Relaxed structures: CoAgAu5

In CoAgAu5, the spins of the Co atoms were started parallel, alternating in sign from one plane of Co to the next, or absent. The atoms, the lattice and the sizes of the moments relaxed in each state.

CoAgAu5 (R3m), spins ferromagnetic, unstable to distortion according to a learned potential, relaxed in PBEsol:
{"group": "R3m", "cell": {"a": 2.843, "c": 48.429}, "sites": [["Ag", "3a", 0, 0, 0.999], ["Au", "3a", 0, 0, 0.1479], ["Au", "3a", 0, 0, 0.2835], ["Au", "3a", 0, 0, 0.4313], ["Au", "3a", 0, 0, 0.5666], ["Au", "3a", 0, 0, 0.7145], ["Co", "3a", 0, 0, 0.8572]]}

CoAgAu5 (R3m), spins ferromagnetic, unstable to distortion according to a learned potential, relaxed in r2SCAN:
{"group": "R3m", "cell": {"a": 2.863, "c": 49.506}, "sites": [["Ag", "3a", 0, 0, 0.0009], ["Au", "3a", 0, 0, 0.2859], ["Au", "3a", 0, 0, 0.4332], ["Au", "3a", 0, 0, 0.569], ["Au", "3a", 0, 0, 0.7161], ["Au", "3a", 0, 0, 0.8521], ["Co", "3a", 0, 0, 0.1427]]}

CoAgAu5 (R3m), spins alternating (0001) planes, relaxed in PBEsol:
{"group": "R3m", "cell": {"a": 2.848, "c": 48.303}, "sites": [["Ag", "3a", 0, 0, 0.999], ["Au", "3a", 0, 0, 0.1479], ["Au", "3a", 0, 0, 0.2835], ["Au", "3a", 0, 0, 0.4313], ["Au", "3a", 0, 0, 0.5666], ["Au", "3a", 0, 0, 0.7145], ["Co", "3a", 0, 0, 0.8572]]}

CoAgAu5 (R3m), spins alternating (0001) planes, relaxed in r2SCAN:
{"group": "R3m", "cell": {"a": 2.874, "c": 49.21}, "sites": [["Ag", "3a", 0, 0, 0.0009], ["Au", "3a", 0, 0, 0.2859], ["Au", "3a", 0, 0, 0.4333], ["Au", "3a", 0, 0, 0.569], ["Au", "3a", 0, 0, 0.7161], ["Au", "3a", 0, 0, 0.8521], ["Co", "3a", 0, 0, 0.1427]]}

CoAgAu5 (started in R3m), spins alternating (11-20) planes, relaxed in PBEsol:
{"group": "Cm", "cell": {"a": 4.973, "b": 2.819, "c": 16.195, "beta": 95.5}, "sites": [["Ag", "2a", 0.0001, 0, 0.0029], ["Au", "2a", 0.0693, 0.5, 0.7062], ["Au", "2a", 0.2158, 0.5, 0.1495], ["Au", "2a", 0.2842, 0, 0.8566], ["Au", "2a", 0.3521, 0.5, 0.5565], ["Au", "2a", 0.4347, 0, 0.3], ["Co", "2a", 0.1437, 0, 0.4283]]}

CoAgAu5 (started in R3m), spins alternating (11-20) planes, relaxed in r2SCAN:
{"group": "Cm", "cell": {"a": 5.019, "b": 2.882, "c": 16.37, "beta": 95.11}, "sites": [["Ag", "2a", 0.0017, 0, 0.0027], ["Au", "2a", 0.0705, 0.5, 0.707], ["Au", "2a", 0.2152, 0.5, 0.1484], ["Au", "2a", 0.2883, 0, 0.8573], ["Au", "2a", 0.3526, 0.5, 0.5566], ["Au", "2a", 0.4304, 0, 0.2998], ["Co", "2a", 0.1414, 0, 0.4283]]}

CoAgAu5 (R3m), no spin, relaxed in PBEsol:
{"group": "R3m", "cell": {"a": 2.841, "c": 48.19}, "sites": [["Ag", "3a", 0, 0, 0.9989], ["Au", "3a", 0, 0, 0.1482], ["Au", "3a", 0, 0, 0.2831], ["Au", "3a", 0, 0, 0.4316], ["Au", "3a", 0, 0, 0.5663], ["Au", "3a", 0, 0, 0.7146], ["Co", "3a", 0, 0, 0.8572]]}

CoAgAu5 (R3m), no spin, relaxed in r2SCAN:
{"group": "R3m", "cell": {"a": 2.874, "c": 48.54}, "sites": [["Ag", "3a", 0, 0, 0.9987], ["Au", "3a", 0, 0, 0.149], ["Au", "3a", 0, 0, 0.2828], ["Au", "3a", 0, 0, 0.4321], ["Au", "3a", 0, 0, 0.5656], ["Au", "3a", 0, 0, 0.7146], ["Co", "3a", 0, 0, 0.8572]]}
